Relaxed structures: Ba2FeF6

In Ba2FeF6, the spins of the Fe atoms were started parallel, alternating in sign from one plane of Fe to the next, or absent. The atoms, the lattice and the sizes of the moments relaxed in each state.

Ba2FeF6 (I4/mmm), spins ferromagnetic, unstable to distortion according to a learned potential, relaxed in r2SCAN (VASP) (doubtful):
{"group": "I4/mmm", "cell": {"a": 4.215, "c": 15.428}, "sites": [["Ba", "4e", 0, 0, 0.3494], ["F", "4c", 0, 0.5, 0], ["F", "4d", 0, 0.5, 0.25], ["F", "4e", 0, 0, 0.1252], ["Fe", "2a", 0, 0, 0]]}

Ba2FeF6 (I4/mmm), spins ferromagnetic, unstable to distortion according to a learned potential, relaxed in PBEsol (GPAW):
{"group": "I4/mmm", "cell": {"a": 4.162, "c": 15.719}, "sites": [["Ba", "4e", 0, 0, 0.3488], ["F", "4c", 0, 0.5, 0], ["F", "4d", 0, 0.5, 0.25], ["F", "4e", 0, 0, 0.1251], ["Fe", "2a", 0, 0, 0]]}

Ba2FeF6 (I4/mmm), spins alternating (001) planes, relaxed in r2SCAN (VASP):
{"group": "I4/mmm", "cell": {"a": 4.215, "c": 15.43}, "sites": [["Ba", "4e", 0, 0, 0.3494], ["F", "4c", 0, 0.5, 0], ["F", "4d", 0, 0.5, 0.25], ["F", "4e", 0, 0, 0.1252], ["Fe", "2a", 0, 0, 0]]}

Ba2FeF6 (I4/mmm), spins alternating (001) planes, relaxed in PBEsol (GPAW):
{"group": "I4/mmm", "cell": {"a": 4.165, "c": 15.698}, "sites": [["Ba", "4e", 0, 0, 0.3488], ["F", "4c", 0, 0.5, 0], ["F", "4d", 0, 0.5, 0.25], ["F", "4e", 0, 0, 0.1251], ["Fe", "2a", 0, 0, 0]]}

Ba2FeF6 (I4/mmm), spins alternating (110) planes, relaxed in r2SCAN (VASP):
{"group": "I4/mmm", "cell": {"a": 4.208, "c": 15.448}, "sites": [["Ba", "4e", 0, 0, 0.3496], ["F", "4c", 0, 0.5, 0], ["F", "4d", 0, 0.5, 0.25], ["F", "4e", 0, 0, 0.1249], ["Fe", "2a", 0, 0, 0]]}

Ba2FeF6 (started in I4/mmm), spins alternating (110) planes, relaxed in PBEsol (GPAW):
{"group": "Fmmm", "cell": {"a": 5.949, "b": 5.952, "c": 15.33}, "sites": [["Ba", "8i", 0, 0, 0.3497], ["F", "8e", 0.25, 0.25, 0], ["F", "8f", 0.25, 0.25, 0.25], ["F", "8i", 0, 0, 0.1258], ["Fe", "4a", 0, 0, 0]]}

Ba2FeF6 (started in I4/mmm), spins alternating (101) planes, relaxed in r2SCAN (VASP):
{"group": "C2/m", "cell": {"a": 15.996, "b": 4.214, "c": 8.416, "beta": 105.18}, "sites": [["Ba", "4i", 0.1505, 0.5, 0.3255], ["Ba", "4i", 0.1505, 0.5, 0.8255], ["F", "2b", 0, 0.5, 0], ["F", "2d", 0, 0.5, 0.5], ["F", "4i", 0.0001, 0, 0.25], ["F", "4i", 0.1251, 0, 0.563], ["F", "4i", 0.1251, 0, 0.0629], ["F", "4i", 0.25, 0, 0.375], ["F", "4i", 0.25, 0, 0.875], ["Fe", "2a", 0, 0, 0], ["Fe", "2c", 0, 0, 0.5]]}

Ba2FeF6 (started in I4/mmm), spins alternating (101) planes, relaxed in PBEsol (GPAW):
{"group": "C2/m", "cell": {"a": 16.085, "b": 4.185, "c": 4.182, "beta": 105.05}, "sites": [["Ba", "4i", 0.1508, 0.5, 0.6509], ["F", "2b", 0, 0.5, 0], ["F", "2c", 0, 0, 0.5], ["F", "4i", 0.1254, 0, 0.1255], ["F", "4i", 0.2499, 0, 0.75], ["Fe", "2a", 0, 0, 0]]}

Ba2FeF6 (I4/mmm), no spin, relaxed in r2SCAN (VASP) (doubtful):
{"group": "I4/mmm", "cell": {"a": 4.009, "c": 16.23}, "sites": [["Ba", "4e", 0, 0, 0.3512], ["F", "4c", 0, 0.5, 0], ["F", "4d", 0, 0.5, 0.25], ["F", "4e", 0, 0, 0.1186], ["Fe", "2a", 0, 0, 0]]}

Ba2FeF6 (I4/mmm), no spin, relaxed in PBEsol (GPAW):
{"group": "I4/mmm", "cell": {"a": 4.007, "c": 16.086}, "sites": [["Ba", "4e", 0, 0, 0.3515], ["F", "4c", 0, 0.5, 0], ["F", "4d", 0, 0.5, 0.25], ["F", "4e", 0, 0, 0.119], ["Fe", "2a", 0, 0, 0]]}
